Relaxed structures: ZrTiO4

In ZrTiO4, every Ti atom was replaced by Si or Hf. Each began in the structure of ZrTiO4, and the atoms and the lattice relaxed within its symmetry.

ZrSiO4 (P21), relaxed in r2SCAN (VASP):
{"group": "P2_1", "cell": {"a": 5.001, "b": 4.808, "c": 5.053, "beta": 97.34}, "sites": [["O", "2a", 0.1237, 0.7575, 0.065], ["O", "2a", 0.2195, 0.1715, 0.3824], ["O", "2a", 0.2627, 0.6887, 0.5858], ["O", "2a", 0.3452, 0.3328, 0.9086], ["Si", "2a", 0.0567, 0.5352, 0.8017], ["Zr", "2a", 0.4769, 0.5143, 0.288]]}

ZrHfO4 (P21), relaxed in r2SCAN (VASP):
{"group": "P2_1", "cell": {"a": 5.123, "b": 5.194, "c": 5.3, "beta": 99.41}, "sites": [["Hf", "2a", 0.276, 0.0427, 0.9587], ["O", "2a", 0.0666, 0.3311, 0.0918], ["O", "2a", 0.0735, 0.1624, 0.5952], ["O", "2a", 0.4482, 0.7598, 0.2258], ["O", "2a", 0.4493, 0.7446, 0.7316], ["Zr", "2a", 0.2765, 0.4593, 0.4589]]}

ZrSiO4 (P21), held on the lattice of ZrTiO4, relaxed in r2SCAN (VASP):
{"group": "P2_1", "cell": {"a": 4.983, "b": 5.07, "c": 5.158, "beta": 99.11}, "sites": [["O", "2a", 0.0047, 0.1804, 0.1455], ["O", "2a", 0.0521, 0.1477, 0.6862], ["O", "2a", 0.4377, 0.8342, 0.6151], ["O", "2a", 0.4436, 0.8968, 0.0995], ["Si", "2a", 0.1528, 0.9708, 0.9496], ["Zr", "2a", 0.2918, 0.47, 0.5734]]}

ZrSiO4 (P21), held on the lattice of ZrTiO4, relaxed in PBE (VASP):
{"group": "P2_1", "cell": {"a": 5.03, "b": 5.091, "c": 5.215, "beta": 99.4}, "sites": [["O", "2a", 0.0025, 0.1783, 0.1441], ["O", "2a", 0.0514, 0.1461, 0.6839], ["O", "2a", 0.4413, "5/6", 0.6119], ["O", "2a", 0.4439, 0.9007, 0.0959], ["Si", "2a", 0.1508, 0.9713, 0.9486], ["Zr", "2a", 0.2943, 0.4703, 0.5777]]}
